Relaxed structures: GeS2

In GeS2, one Ge atom in 12 was replaced by Al or Bi. All runs used one cell of 36 atoms, in which the atoms and the lattice relaxed.

GeS2 (C2/m), relaxed in r2SCAN+D3(BJ):
{"group": "C2/m", "cell": {"a": 10.714, "b": 5.855, "c": 5.935, "beta": 123.63}, "sites": [["Ge", "4g", 0, 0.25, 0], ["S", "4i", 0.1268, 0, 0.3356], ["S", "4i", 0.1269, 0.5, 0.9181]]}

GeS2 (started in C2/m), relaxed in rVV10 (doubtful: it relaxed to a cell whose proportions differ from the given one's by over 8%):
{"group": "Ibam", "cell": {"a": 5.799, "b": 9.003, "c": 5.953}, "sites": [["Ge", "4a", 0, 0, 0.25], ["S", "8j", 0.2184, 0.1278, 0]]}

Al substituting for Ge in GeS2 (C2/m), 1 in 12, spin-polarized, relaxed in r2SCAN+D3(BJ):
36
Lattice="2.9031 -4.539 8.7731 2.9031 -4.539 -8.7731 5.8061 9.0777 0" pbc="T T T"
Ge 2.903 -4.539 -7.296
Ge 5.806 0 -7.293
S 4.586 -1.154 -5.832
S 7.026 1.153 -5.832
Al 2.903 -4.539 -4.406
Ge 5.806 0 -4.366
S 4.135 -3.369 -2.922
S 1.217 -1.153 -2.938
S 7.064 -1.112 -2.905
S 4.548 1.112 -2.905
S 10.395 1.152 -2.938
S 7.477 3.369 -2.922
Ge 2.903 -4.539 -1.515
Ge 5.806 0 -1.441
S 4.121 -5.691 -0.033
S 7.465 -3.41 0.018
S 4.584 -1.151 0.023
S 10.374 -1.132 -0.009
S 1.238 1.132 -0.009
S 7.028 1.151 0.023
S 4.147 3.41 0.018
S 7.492 5.691 -0.033
Ge 2.903 -4.539 1.429
Ge 5.806 0 1.48
S 4.158 -3.427 2.901
S 1.222 -1.179 2.882
S 7.054 -1.125 2.946
S 4.559 1.125 2.946
S 10.39 1.179 2.882
S 7.455 3.426 2.901
Ge 2.903 -4.539 4.366
Ge 5.806 0 4.406
S 4.569 -1.137 5.868
S 7.043 1.136 5.868
Ge 2.903 -4.539 7.305
Ge 5.806 0 7.332

Al substituting for Ge in GeS2 (C2/m), 1 in 12, spin-polarized, relaxed in rVV10 (doubtful: it relaxed to a cell whose proportions differ from the given one's by over 8%):
36
Lattice="2.816 -4.6017 8.9184 2.816 -4.6017 -8.9184 5.6394 9.208 0" pbc="T T T"
Ge 2.816 -4.602 -7.414
Ge 5.636 0.002 -7.407
S 4.399 -1.183 -5.923
S 6.872 1.187 -5.923
Al 2.816 -4.602 -4.486
Ge 5.636 0.002 -4.433
S 4.066 -3.415 -2.988
S 1.232 -1.185 -2.992
S 10.039 1.189 -2.992
S 7.206 3.42 -2.988
S 6.92 -1.131 -2.948
S 4.352 1.135 -2.948
Ge 2.816 -4.602 -1.553
Ge 5.636 0.002 -1.461
S 4.05 -5.783 -0.04
S 7.184 -3.446 0.024
S 4.392 -1.175 0.029
S 10.008 -1.148 -0.014
S 1.263 1.153 -0.014
S 6.88 1.179 0.029
S 4.087 3.451 0.024
S 7.221 5.788 -0.04
Ge 2.816 -4.602 1.444
Ge 5.636 0.002 1.509
S 4.095 -3.467 2.943
S 1.24 -1.196 2.936
S 10.031 1.201 2.936
S 7.177 3.472 2.943
S 6.908 -1.145 3.001
S 4.364 1.15 3.001
Ge 2.816 -4.602 4.432
Ge 5.636 0.002 4.485
S 4.375 -1.158 5.971
S 6.896 1.162 5.971
Ge 2.816 -4.602 7.424
Ge 5.636 0.002 7.46

Bi substituting for Ge in GeS2 (C2/m), 1 in 12, spin-polarized, relaxed in r2SCAN+D3(BJ):
36
Lattice="2.9311 -4.5127 8.9394 2.9311 -4.5127 -8.9394 5.8459 9.0157 0" pbc="T T T"
Ge 2.931 -4.513 -7.787
Ge 5.854 -0.005 -7.286
S 4.624 -1.127 -5.788
S 7.084 1.118 -5.788
Bi 2.931 -4.513 -4.627
Ge 5.854 -0.005 -4.297
S 4.264 -3.296 -2.771
S 7.104 -1.11 -2.813
S 4.604 1.1 -2.813
S 7.444 3.287 -2.771
Ge 2.931 -4.513 -1.482
Ge 5.854 -0.005 -1.321
S 10.469 -1.153 -0.307
S 1.24 1.143 -0.307
S 4.172 -5.66 -0.029
S 7.536 5.65 -0.029
S 7.563 -3.385 0.166
S 4.624 -1.131 0.165
S 7.084 1.122 0.165
S 4.145 3.376 0.166
Ge 2.931 -4.513 1.406
Ge 5.854 -0.005 1.654
S 1.343 -1.196 2.452
S 10.365 1.186 2.452
S 4.178 -3.376 2.857
S 7.53 3.366 2.857
S 7.08 -1.134 3.147
S 4.628 1.124 3.147
Ge 2.931 -4.513 4.297
Ge 5.854 -0.005 4.634
S 4.165 -5.665 5.742
S 7.543 5.655 5.742
S 4.621 -1.123 6.121
S 7.087 1.113 6.121
Ge 2.931 -4.513 7.196
Ge 5.854 -0.005 7.612
